Tetragonal Cu4UO5 from first principles

This crystal was built from Li4UO5 (I4/m) by replacing Li by Cu.

Our DFT code relaxed the cell in r2SCAN, with our DFT code's soft PAW datasets, plane waves to 500 eV, Gaussian smearing of 0.02 eV. That geometry also served for the hybrid M08-SO (VASP). A copy was also relaxed with PBEsol (our DFT code) and the machine-learned potential SevenNet-0+D3(BJ).

Computing times, on virtual CPUs of a shared AMD EPYC server
Method | k-points | One run
r2SCAN (our DFT code) | 7×7×7 | 97 s on 1 CPU
r2SCAN (VASP) | 7×7×7 | not given
PBEsol (our DFT code) | 7×7×7 | 48 s on 1 CPU
r2SCAN+D4 (our DFT code) | 7×7×7 | 52 s on 1 CPU
M08-SO (VASP) | 4×4×4 | not given
SevenNet-0+D3(BJ) | n/a | under 1 s on 1 CPU
One run is the wall time to compute the 10-atom cell from scratch, at fixed geometry with those k-points, plus any analysis of its bands, orbitals and charges, which differs between methods.

A machine-learned potential finds that this structure, once disturbed, distorts and gains at least 127 meV per atom. Spin-orbit coupling is left out of the properties listed below, though it is strong in a 5f shell. Spin-orbit coupling splits 5f bands by about 1 eV, so the gaps, masses and densities of states of a method without it are rough. M08-SO is a global hybrid meta-GGA of the Minnesota family, with many parameters that were fitted to molecules. M08-SO typically makes a semiconductor's gap 1.7 eV too wide.

Tetragonal, I4/m (No. 87), with a = 6.932 Å, c = 4.923 Å
Cu 8h (0.213, 0.470, 0)
O 8h (0.293, 0.006, 0), 2b (0, 0, 1/2)
U 2a (0, 0, 0)

U has 6 O at 2.03 to 2.46 Å; Cu has 5 O at 1.95 to 2.47 Å.

At 0 K, PBEsol finds it unstable, with imaginary vibration at the zone centre (down to 145i cm⁻¹).

Band gap (eV): r2SCAN gives 0.50, PBEsol gives 0.42, M08-SO gives 5.35
Formation energy (eV/atom): r2SCAN gives −1.385, PBEsol gives −1.234, SevenNet-0+D3(BJ) gives −1.265
Volume per atom (Å³): r2SCAN gives 11.83, PBEsol gives 11.54, SevenNet-0+D3(BJ) gives 11.56
Highest TO phonon at Γ (cm⁻¹): PBEsol gives 636, SevenNet-0+D3(BJ) gives 641

In r2SCAN the gap is direct; the valence edge is mainly Cu d and O p; the conduction edge is mainly U f. SOGGA11 in the program VASP has no result, as its relaxation didn't settle in 14 steps. The hybrid HSE06 in our DFT code has no result, as it relaxes the crystal to another structure.